Relaxed structures: WVS4

One point defect at a time was put into WVS4: S vacancy (next to 3 W); V-on-W antisite. The perfect cell has 24 atoms. Its lattice was held, and the atoms relaxed.

A neutral V-on-W antisite in WVS4 (P-6m2), 24-atom cell, spin-polarized, relaxed in PBE+D3(BJ):
{"group": "P-6m2", "cell": {"a": 6.294, "c": 11.859}, "sites": [["S", "2g", 0, 0, 0.1248], ["S", "2h", "1/3", "2/3", 0.3677], ["S", "6n", 0.3266, 0.1633, 0.3703], ["S", "6n", 0.5001, 0.0002, 0.125], ["V", "1b", 0, 0, 0.5], ["V", "1c", "1/3", "2/3", 0], ["V", "3j", 0.3333, 0.1666, 0], ["W", "3k", 0.5003, 0.0006, 0.5]]}
